YInH2ClI3 (P3m1)

This crystal was modelled from Y2H2ClI3 (P3m1) by making a 2 + 2 superlattice of Y and Lu (0001) planes, then replacing Lu by In.

Structure relaxed by r2SCAN+D3(BJ) in our DFT code. Also run on that structure: TASK (VASP). Relaxed separately: rVV10 (our DFT code).

Computing times, on virtual CPUs of a shared AMD EPYC server
Method | k-points | One run
r2SCAN+D3(BJ) (our DFT code) | 10×10×1 | 1.8 min on 1 CPU
r2SCAN+D3(BJ) (VASP) | 10×10×1 | not given
rVV10 (our DFT code) | 10×10×1 | 77 s on 1 CPU
r2SCAN (VASP) | 10×10×1 | not given
TASK (VASP) | 10×10×1 | not given
HSE06+D3(BJ) (our DFT code) | 10×10×1 | 1.8 min on 8 CPUs
One run is the wall time to compute the 16-atom cell from scratch, at fixed geometry with those k-points, plus any analysis of its bands, orbitals and charges, which differs between methods.

A machine-learned potential finds that this structure, once disturbed, distorts and gains at least 83 meV per atom. Spin-orbit coupling is left out of the properties listed below, though the crystal holds I. The formation energy's elemental references include the I2 molecule. TASK is a meta-GGA for band gaps, whose exchange depends strongly on the kinetic energy density, with LDA correlation. The density of states is a broadened average over interpolated bands, and can be 20% or more from the value at the Fermi level itself.

Property | r2SCAN+D3(BJ) | rVV10 | TASK
Band gap (eV) | 0.00 | 0.00 | 0.16
Formation energy (eV/atom) | −0.988 | −0.918 | n/a
Volume per atom (Å³) | 24.34 | 24.85 | n/a
Density of states within 0.4 eV of E_F (states/eV per atom) | 0.15 | 0.36 | n/a

It has no band gap in r2SCAN+D3(BJ), and the states at the Fermi level are mainly I p.

At 0 K, rVV10 finds it unstable, with imaginary vibration at the zone centre (down to 266i cm⁻¹).

The crystal is trigonal (P3m1). Its primitive cell in extended XYZ format, in Å:
16
Lattice="3.8735 0 0 -1.9367 3.3545 0 0 0 29.9727" pbc="T T T"
H 0 2.236 7.242
H 0 2.236 22.207
H 1.937 1.118 0.071
H 1.937 1.118 15.066
Cl 1.937 1.118 5.491
Cl 1.937 1.118 20.474
In 0 0 0.089
In 0 0 7.212
Y 0 0 15.07
Y 0 0 22.156
I 0 2.236 2.256
I 0 2.236 17.211
I 0 2.236 12.921
I 0 2.236 27.866
I 1.937 1.118 9.395
I 1.937 1.118 24.317